Relaxed structures: Ti2CdBr4

In Ti2CdBr4, every Br atom was replaced by Cl or I. Each began in the structure of Ti2CdBr4, and the atoms and the lattice relaxed within its symmetry.

Ti2CdBr4 (C2/m), relaxed in PBEsol (VASP) (doubtful):
{"group": "C2/m", "cell": {"a": 18.892, "b": 3.339, "c": 6.102, "beta": 92.39}, "sites": [["Br", "4i", 0.1501, 0, 0.4041], ["Br", "4i", 0.1746, 0.5, 0.9072], ["Cd", "2a", 0, 0, 0], ["Ti", "4i", 0.2478, 0.5, 0.3093]]}

Ti2CdBr4 (C2/m), relaxed in SOGGA (VASP):
{"group": "C2/m", "cell": {"a": 18.683, "b": 3.316, "c": 6.069, "beta": 92.42}, "sites": [["Br", "4i", 0.149, 0, 0.405], ["Br", "4i", 0.1738, 0.5, 0.9081], ["Cd", "2a", 0, 0, 0], ["Ti", "4i", 0.2476, 0.5, 0.3087]]}

Ti2CdBr4 (C2/m), relaxed in r2SCAN (GPAW):
{"group": "C2/m", "cell": {"a": 19.313, "b": 3.401, "c": 6.208, "beta": 90.28}, "sites": [["Br", "4i", 0.151, 0, 0.4105], ["Br", "4i", 0.1761, 0.5, 0.9118], ["Cd", "2a", 0, 0, 0], ["Ti", "4i", 0.2483, 0.5, 0.3139]]}

Ti2CdI4 (C2/m), relaxed in SOGGA (VASP):
{"group": "C2/m", "cell": {"a": 18.723, "b": 3.603, "c": 6.482, "beta": 91.01}, "sites": [["Cd", "2a", 0, 0, 0], ["I", "4i", 0.1411, 0, 0.4131], ["I", "4i", 0.1704, 0.5, 0.912], ["Ti", "4i", 0.2468, 0.5, 0.3146]]}

Ti2CdCl4 (C2/m), held on the lattice of Ti2CdBr4, relaxed in PBEsol (VASP):
{"group": "C2/m", "cell": {"a": 18.969, "b": 3.332, "c": 6.103, "beta": 92.6}, "sites": [["Cd", "2a", 0, 0, 0], ["Cl", "4i", 0.1601, 0, 0.397], ["Cl", "4i", 0.1826, 0.5, 0.8984], ["Ti", "4i", 0.249, 0.5, 0.3103]]}
